Relaxed structures: Ag3AsO4

In Ag3AsO4, one As atom in 4 was replaced by Al, Ni or Zn. All runs used one cell of 32 atoms, in which the atoms and the lattice relaxed.

Al substituting for As in Ag3AsO4 (P-43n), 1 in 4, relaxed in r2SCAN:
{"group": "F23", "cell": {"a": 12.166}, "sites": [["Ag", "48h", 0.002, 0.118, 0.2448], ["Al", "4a", 0, 0, 0], ["As", "4b", 0, 0, 0.5], ["As", "4c", 0.25, 0.25, 0.25], ["As", "4d", 0.25, 0.25, 0.75], ["O", "16e", 0.0811, 0.0811, 0.5811], ["O", "16e", 0.0841, 0.0841, 0.0841], ["O", "16e", 0.1692, 0.1692, 0.3308], ["O", "16e", 0.1693, 0.1693, 0.8307]]}

Al substituting for As in Ag3AsO4 (P-43n), 1 in 4, relaxed in PBEsol:
{"group": "F23", "cell": {"a": 12.08}, "sites": [["Ag", "48h", 0.0019, 0.1177, 0.245], ["Al", "4a", 0, 0, 0], ["As", "4b", 0, 0, 0.5], ["As", "4c", 0.25, 0.25, 0.25], ["As", "4d", 0.25, 0.25, 0.75], ["O", "16e", 0.0825, 0.0825, 0.5825], ["O", "16e", 0.0852, 0.0852, 0.0852], ["O", "16e", 0.1679, 0.1679, 0.3321], ["O", "16e", 0.168, 0.168, 0.832]]}

Al substituting for As in Ag3AsO4 (P-43n), 1 in 4, relaxed in r2SCAN+rVV10:
{"group": "F23", "cell": {"a": 12.097}, "sites": [["Ag", "48h", 0.0018, 0.1183, 0.2451], ["Al", "4a", 0, 0, 0], ["As", "4b", 0, 0, 0.5], ["As", "4c", 0.25, 0.25, 0.25], ["As", "4d", 0.25, 0.25, 0.75], ["O", "16e", 0.0815, 0.0815, 0.5815], ["O", "16e", 0.0844, 0.0844, 0.0844], ["O", "16e", 0.1688, 0.1688, 0.3312], ["O", "16e", 0.1689, 0.1689, 0.8311]]}

Ni substituting for As in Ag3AsO4 (P-43n), 1 in 4, spin-polarized, relaxed in r2SCAN:
{"group": "F23", "cell": {"a": 12.184}, "sites": [["Ag", "48h", 0.0017, 0.12, 0.2456], ["As", "4b", 0, 0, 0.5], ["As", "4c", 0.25, 0.25, 0.25], ["As", "4d", 0.25, 0.25, 0.75], ["Ni", "4a", 0, 0, 0], ["O", "16e", 0.0809, 0.0809, 0.5809], ["O", "16e", 0.087, 0.087, 0.087], ["O", "16e", 0.1692, 0.1692, 0.3308], ["O", "16e", 0.1694, 0.1694, 0.8306]]}

Ni substituting for As in Ag3AsO4 (P-43n), 1 in 4, spin-polarized, relaxed in PBEsol:
{"group": "F23", "cell": {"a": 12.094}, "sites": [["Ag", "48h", 0.002, 0.1205, 0.2455], ["As", "4b", 0, 0, 0.5], ["As", "4c", 0.25, 0.25, 0.25], ["As", "4d", 0.25, 0.25, 0.75], ["Ni", "4a", 0, 0, 0], ["O", "16e", 0.0823, 0.0823, 0.5823], ["O", "16e", 0.0874, 0.0874, 0.0874], ["O", "16e", 0.1678, 0.1678, 0.3322], ["O", "16e", 0.168, 0.168, 0.832]]}

Ni substituting for As in Ag3AsO4 (P-43n), 1 in 4, spin-polarized, relaxed in r2SCAN+rVV10:
{"group": "F23", "cell": {"a": 12.113}, "sites": [["Ag", "48h", 0.0015, 0.1201, 0.2458], ["As", "4b", 0, 0, 0.5], ["As", "4c", 0.25, 0.25, 0.25], ["As", "4d", 0.25, 0.25, 0.75], ["Ni", "4a", 0, 0, 0], ["O", "16e", 0.0813, 0.0813, 0.5813], ["O", "16e", 0.0873, 0.0873, 0.0873], ["O", "16e", 0.1688, 0.1688, 0.3312], ["O", "16e", 0.169, 0.169, 0.831]]}

Zn substituting for As in Ag3AsO4 (P-43n), 1 in 4, relaxed in r2SCAN:
{"group": "F23", "cell": {"a": 12.167}, "sites": [["Ag", "48h", 0.0022, 0.1167, 0.2452], ["As", "4b", 0, 0, 0.5], ["As", "4c", 0.25, 0.25, 0.25], ["As", "4d", 0.25, 0.25, 0.75], ["O", "16e", 0.0812, 0.0812, 0.5812], ["O", "16e", 0.0927, 0.0927, 0.0927], ["O", "16e", 0.169, 0.169, 0.331], ["O", "16e", 0.1692, 0.1692, 0.8308], ["Zn", "4a", 0, 0, 0]]}

Zn substituting for As in Ag3AsO4 (P-43n), 1 in 4, relaxed in PBEsol:
{"group": "F23", "cell": {"a": 12.081}, "sites": [["Ag", "48h", 0.0022, 0.1167, 0.2454], ["As", "4b", 0, 0, 0.5], ["As", "4c", 0.25, 0.25, 0.25], ["As", "4d", 0.25, 0.25, 0.75], ["O", "16e", 0.0826, 0.0826, 0.5826], ["O", "16e", 0.0934, 0.0934, 0.0934], ["O", "16e", 0.1677, 0.1677, 0.3323], ["O", "16e", 0.1678, 0.1678, 0.8322], ["Zn", "4a", 0, 0, 0]]}

Zn substituting for As in Ag3AsO4 (P-43n), 1 in 4, relaxed in r2SCAN+rVV10:
{"group": "F23", "cell": {"a": 12.097}, "sites": [["Ag", "48h", 0.0019, 0.117, 0.2455], ["As", "4b", 0, 0, 0.5], ["As", "4c", 0.25, 0.25, 0.25], ["As", "4d", 0.25, 0.25, 0.75], ["O", "16e", 0.0816, 0.0816, 0.5816], ["O", "16e", 0.093, 0.093, 0.093], ["O", "16e", 0.1686, 0.1686, 0.3314], ["O", "16e", 0.1688, 0.1688, 0.8312], ["Zn", "4a", 0, 0, 0]]}
